MgHg5Se4Te2 (P31m)

This crystal was modelled from MgZn5Se4Te2 (P31m; itself made from ZnSe by substitution) by replacing Zn by Hg.

How was it computed?
Structure relaxed by r2SCAN in our DFT code. Relaxed separately: PBEsol (our DFT code).

Computing times, on virtual CPUs of a shared Intel Xeon server
Method | k-points | One run
r2SCAN (our DFT code) | 4×4×4 | 2.1 min on 1 CPU
PBEsol (our DFT code) | 4×4×4 | 1.9 min on 1 CPU
TASK (GPAW) | 4×4×4 | not given
B3PW91 (VASP) | 2×2×2 | not given
HSE06 (VASP) | 2×2×2 | not given
One run is the wall time to compute the 12-atom cell from scratch, at fixed geometry with those k-points, plus any analysis of its bands, orbitals and charges, which differs between methods.

For the thermal conductivity, force constants were fitted to randomly displaced supercells, with k-meshes of their own, for the phonons' Boltzmann equation with three-phonon, four-phonon and isotope scattering. The crystal is perfect, ordered and at its 0 K volume, and conduction and scattering by electrons are left out. With PBEsol, half of about 90 measured crystals came within a fifth and nine in ten within a factor of 1.7, not counting the softest and most anharmonic, for which no value is given. Heat that tunnels between modes is added, by Wigner's formula. Where a gap was too narrow for Born charges, long-range dipole forces are left out, which in tests changed a value by up to about 10%. Where vibrations are sensitive to thermal motion, as here, PBEsol has typically come out a sixth too low. A random alloy can conduct several times less than an ordered one, and tens of times less if its masses differ widely.

Where are the atoms?
The crystal is trigonal (P31m). Its primitive cell in extended XYZ format, in Å:
12
Lattice="7.6788 0 0 -3.8394 6.6501 0 0 0 7.2688" pbc="T T T"
Mg 0 0 3.638
Hg 2.428 0 0.079
Hg 0 4.433 3.527
Hg 2.626 4.548 0.079
Hg 3.839 2.217 3.527
Hg -1.214 2.103 0.079
Se 2.464 0 2.754
Se 2.608 4.517 2.754
Se -1.232 2.133 2.754
Se 0 0 6.247
Te 0 4.433 6.361
Te 3.839 2.217 6.361

What does the calculation predict?
Formation energy (eV/atom): r2SCAN gives −0.411, PBEsol gives −0.330
Volume per atom (Å³): r2SCAN gives 30.93, PBEsol gives 30.25
Mean lattice thermal conductivity at 300 K (W/(m K)): PBEsol gives 0.48

It has no band gap in r2SCAN. The hybrid B3PW91 in the program VASP disagrees on the band gap, giving 0.65 eV. TASK in the program GPAW disagrees on the band gap, giving 0.53 eV.

What is known of its stability?
At 0 K, r2SCAN finds no imaginary vibration at the zone centre.